Relaxed structures: Sn2Si2CGe3

In Sn2Si2CGe3, a fraction x of the Sn atoms was replaced by Pb. Every composition used one cell of 8 atoms with 2 of these sites, and the atoms and the lattice relaxed.

Sn2Si2CGe3 (Cm), relaxed in r2SCAN (our DFT code):
{"group": "Cm", "cell": {"a": 13.07, "b": 3.92, "c": 6.802, "beta": 99.52}, "sites": [["C", "2a", 0.3052, 0, 0.4627], ["Ge", "2a", 0.0535, 0.5, 0.1791], ["Ge", "2a", 0.0739, 0, 0.6951], ["Ge", "2a", 0.319, 0.5, 0.9167], ["Si", "2a", 0.0051, 0, 0.9915], ["Si", "2a", 0.2598, 0, 0.7149], ["Sn", "2a", 0.2563, 0.5, 0.2859], ["Sn", "2a", 0.4771, 0, 0.5041]]}

Sn2Si2CGe3 (Cm), relaxed in PBEsol (our DFT code):
{"group": "Cm", "cell": {"a": 13.06, "b": 3.905, "c": 6.786, "beta": 99.49}, "sites": [["C", "2a", 0.305, 0, 0.4613], ["Ge", "2a", 0.0538, 0.5, 0.18], ["Ge", "2a", 0.0746, 0, 0.6951], ["Ge", "2a", 0.3188, 0.5, 0.9172], ["Si", "2a", 0.0051, 0, 0.9912], ["Si", "2a", 0.2601, 0, 0.7142], ["Sn", "2a", 0.2566, 0.5, 0.287], ["Sn", "2a", 0.4761, 0, 0.504]]}

Sn2Si2CGe3 (Cm), relaxed in SCAN+rVV10 (VASP):
{"group": "Cm", "cell": {"a": 13.027, "b": 3.904, "c": 6.774, "beta": 99.47}, "sites": [["C", "2a", 0.3049, 0, 0.4628], ["Ge", "2a", 0.0535, 0.5, 0.1792], ["Ge", "2a", 0.0743, 0, 0.6954], ["Ge", "2a", 0.3191, 0.5, 0.9165], ["Si", "2a", 0.0049, 0, 0.9915], ["Si", "2a", 0.2597, 0, 0.7152], ["Sn", "2a", 0.2563, 0.5, 0.285], ["Sn", "2a", 0.4773, 0, 0.5043]]}

Sn2Si2CGe3 (Cm), relaxed in HSE06 (our DFT code):
{"group": "Cm", "cell": {"a": 13.064, "b": 3.916, "c": 6.789, "beta": 99.53}, "sites": [["C", "2a", 0.3053, 0, 0.4613], ["Ge", "2a", 0.0536, 0.5, 0.1803], ["Ge", "2a", 0.0737, 0, 0.6942], ["Ge", "2a", 0.3192, 0.5, 0.9169], ["Si", "2a", 0.0055, 0, 0.992], ["Si", "2a", 0.2599, 0, 0.714], ["Sn", "2a", 0.2563, 0.5, 0.2864], ["Sn", "2a", 0.4765, 0, 0.5049]]}

Sn2Si2CGe3 (Cm), relaxed in HISS (our DFT code):
{"group": "Cm", "cell": {"a": 12.982, "b": 3.893, "c": 6.744, "beta": 99.57}, "sites": [["C", "2a", 0.3055, 0, 0.4607], ["Ge", "2a", 0.0539, 0.5, 0.1807], ["Ge", "2a", 0.0731, 0, 0.6943], ["Ge", "2a", 0.3192, 0.5, 0.917], ["Si", "2a", 0.0055, 0, 0.9928], ["Si", "2a", 0.2596, 0, 0.7141], ["Sn", "2a", 0.2564, 0.5, 0.2857], ["Sn", "2a", 0.4768, 0, 0.5048]]}

Sn2Si2CGe3 (Cm), relaxed in LDA (CP2K):
{"group": "Cm", "cell": {"a": 12.879, "b": 3.862, "c": 6.697, "beta": 99.57}, "sites": [["C", "2a", 0.3058, 0, 0.4614], ["Ge", "2a", 0.0542, 0.5, 0.1809], ["Ge", "2a", 0.0731, 0, 0.6935], ["Ge", "2a", 0.3186, 0.5, 0.9178], ["Si", "2a", 0.0053, 0, 0.9922], ["Si", "2a", 0.2595, 0, 0.7145], ["Sn", "2a", 0.2563, 0.5, 0.286], ["Sn", "2a", 0.4773, 0, 0.5037]]}

SnPbSi2CGe3 (Cm), relaxed in PBEsol (our DFT code):
{"group": "Cm", "cell": {"a": 13.27, "b": 3.9, "c": 6.856, "beta": 99.13}, "sites": [["C", "2a", 0.2991, 0, 0.4594], ["Ge", "2a", 0.0556, 0.5, 0.1734], ["Ge", "2a", 0.0794, 0, 0.7054], ["Ge", "2a", 0.3195, 0.5, 0.9175], ["Pb", "2a", 0.4764, 0, 0.5021], ["Si", "2a", 0.0037, 0, 0.9905], ["Si", "2a", 0.2612, 0, 0.7152], ["Sn", "2a", 0.2551, 0.5, 0.2864]]}

SnPbSi2CGe3 (Cm), relaxed in SCAN+rVV10 (VASP):
{"group": "Cm", "cell": {"a": 13.19, "b": 3.908, "c": 6.822, "beta": 99.17}, "sites": [["C", "2a", 0.2998, 0, 0.4613], ["Ge", "2a", 0.055, 0.5, 0.1718], ["Ge", "2a", 0.0781, 0, 0.7045], ["Ge", "2a", 0.3194, 0.5, 0.917], ["Pb", "2a", 0.4788, 0, 0.5024], ["Si", "2a", 0.0032, 0, 0.9908], ["Si", "2a", 0.2605, 0, 0.7169], ["Sn", "2a", 0.2551, 0.5, 0.2853]]}

SnPbSi2CGe3 (Cm), relaxed in HSE06 (our DFT code):
{"group": "Cm", "cell": {"a": 13.23, "b": 3.931, "c": 6.844, "beta": 99.29}, "sites": [["C", "2a", 0.3002, 0, 0.4597], ["Ge", "2a", 0.0551, 0.5, 0.174], ["Ge", "2a", 0.0773, 0, 0.7027], ["Ge", "2a", 0.3198, 0.5, 0.917], ["Pb", "2a", 0.4774, 0, 0.5035], ["Si", "2a", 0.0043, 0, 0.9914], ["Si", "2a", 0.2607, 0, 0.7153], ["Sn", "2a", 0.2553, 0.5, 0.2863]]}

SnPbSi2CGe3 (Cm), relaxed in HISS (our DFT code):
{"group": "Cm", "cell": {"a": 13.131, "b": 3.91, "c": 6.79, "beta": 99.41}, "sites": [["C", "2a", 0.3007, 0, 0.459], ["Ge", "2a", 0.055, 0.5, 0.1749], ["Ge", "2a", 0.0764, 0, 0.702], ["Ge", "2a", 0.3199, 0.5, 0.917], ["Pb", "2a", 0.4779, 0, 0.5043], ["Si", "2a", 0.0046, 0, 0.9923], ["Si", "2a", 0.2603, 0, 0.7152], ["Sn", "2a", 0.2552, 0.5, 0.2852]]}

SnPbSi2CGe3 (Cm), relaxed in LDA (CP2K):
{"group": "Cm", "cell": {"a": 13.012, "b": 3.869, "c": 6.743, "beta": 99.36}, "sites": [["C", "2a", 0.3013, 0, 0.4599], ["Ge", "2a", 0.0554, 0.5, 0.1759], ["Ge", "2a", 0.0761, 0, 0.7007], ["Ge", "2a", 0.319, 0.5, 0.9179], ["Pb", "2a", 0.4783, 0, 0.5024], ["Si", "2a", 0.0042, 0, 0.9918], ["Si", "2a", 0.2602, 0, 0.7155], ["Sn", "2a", 0.2555, 0.5, 0.286]]}

Pb2Si2CGe3 (Cm), relaxed in PBEsol (our DFT code):
{"group": "Cm", "cell": {"a": 13.348, "b": 3.948, "c": 6.967, "beta": 98.94}, "sites": [["C", "2a", 0.1967, 0.5, 0.5286], ["Ge", "2a", 0.1799, 0, 0.0884], ["Ge", "2a", 0.4194, 0.5, 0.2951], ["Ge", "2a", 0.4509, 0, 0.8298], ["Pb", "2a", 0.0226, 0.5, 0.4952], ["Pb", "2a", 0.2458, 0, 0.7161], ["Si", "2a", 0.2376, 0.5, 0.283], ["Si", "2a", 0.4971, 0.5, 0.0137]]}

Pb2Si2CGe3 (Cm), relaxed in HSE06 (our DFT code):
{"group": "Cm", "cell": {"a": 13.309, "b": 3.983, "c": 6.927, "beta": 99.12}, "sites": [["C", "2a", 0.3039, 0, 0.4695], ["Ge", "2a", 0.049, 0.5, 0.1717], ["Ge", "2a", 0.0785, 0, 0.7024], ["Ge", "2a", 0.3206, 0.5, 0.9107], ["Pb", "2a", 0.2542, 0.5, 0.2832], ["Pb", "2a", 0.4784, 0, 0.5075], ["Si", "2a", 0.0039, 0, 0.9885], ["Si", "2a", 0.2615, 0, 0.7166]]}

Pb2Si2CGe3 (Cm), relaxed in HISS (our DFT code):
{"group": "Cm", "cell": {"a": 13.202, "b": 3.958, "c": 6.869, "beta": 99.21}, "sites": [["C", "2a", 0.3042, 0, 0.4686], ["Ge", "2a", 0.0496, 0.5, 0.1728], ["Ge", "2a", 0.0775, 0, 0.7019], ["Ge", "2a", 0.3205, 0.5, 0.9108], ["Pb", "2a", 0.2545, 0.5, 0.2823], ["Pb", "2a", 0.4787, 0, 0.5073], ["Si", "2a", 0.004, 0, 0.9898], ["Si", "2a", 0.2609, 0, 0.7164]]}

Pb2Si2CGe3 (Cm), relaxed in LDA (CP2K):
{"group": "Cm", "cell": {"a": 13.07, "b": 3.911, "c": 6.807, "beta": 99.28}, "sites": [["C", "2a", 0.3045, 0, 0.4688], ["Ge", "2a", 0.0507, 0.5, 0.1737], ["Ge", "2a", 0.0769, 0, 0.7], ["Ge", "2a", 0.3195, 0.5, 0.9132], ["Pb", "2a", 0.2546, 0.5, 0.2834], ["Pb", "2a", 0.4791, 0, 0.5049], ["Si", "2a", 0.0039, 0, 0.9892], ["Si", "2a", 0.2607, 0, 0.7168]]}
